Relaxed structures: Si5C3Ge2

In Si5C3Ge2, every Si atom was replaced by Sn or Pb. Each began in the structure of Si5C3Ge2, and the atoms and the lattice relaxed within its symmetry.

Si5C3Ge2 (R3m), unstable to distortion according to a learned potential, relaxed in PBE (VASP):
{"group": "R3m", "cell": {"a": 3.081, "c": 50.522}, "sites": [["C", "3a", 0, 0, 0.0003], ["C", "3a", 0, 0, 0.3835], ["C", "3a", 0, 0, 0.6165], ["Ge", "3a", 0, 0, 0.1275], ["Ge", "3a", 0, 0, 0.8884], ["Si", "3a", 0, 0, 0.038], ["Si", "3a", 0, 0, 0.1825], ["Si", "3a", 0, 0, 0.4214], ["Si", "3a", 0, 0, 0.6544], ["Si", "3a", 0, 0, 0.9375]]}

Sn5C3Ge2 (R3m), unstable to distortion according to a learned potential, relaxed in PBE (VASP):
{"group": "R3m", "cell": {"a": 3.606, "c": 56.874}, "sites": [["C", "3a", 0, 0, 0.3846], ["C", "3a", 0, 0, 0.6146], ["C", "3a", 0, 0, 0.9995], ["Ge", "3a", 0, 0, 0.1127], ["Ge", "3a", 0, 0, 0.8776], ["Sn", "3a", 0, 0, 0.0646], ["Sn", "3a", 0, 0, 0.3459], ["Sn", "3a", 0, 0, 0.5758], ["Sn", "3a", 0, 0, 0.814], ["Sn", "3a", 0, 0, 0.9608]]}

Pb5C3Ge2 (R3m), unstable to distortion according to a learned potential, relaxed in PBE (VASP):
{"group": "R3m", "cell": {"a": 3.761, "c": 58.687}, "sites": [["C", "3a", 0, 0, 0.3858], ["C", "3a", 0, 0, 0.613], ["C", "3a", 0, 0, 0.9994], ["Ge", "3a", 0, 0, 0.1149], ["Ge", "3a", 0, 0, 0.8741], ["Pb", "3a", 0, 0, 0.0664], ["Pb", "3a", 0, 0, 0.3463], ["Pb", "3a", 0, 0, 0.5736], ["Pb", "3a", 0, 0, 0.8164], ["Pb", "3a", 0, 0, 0.9601]]}
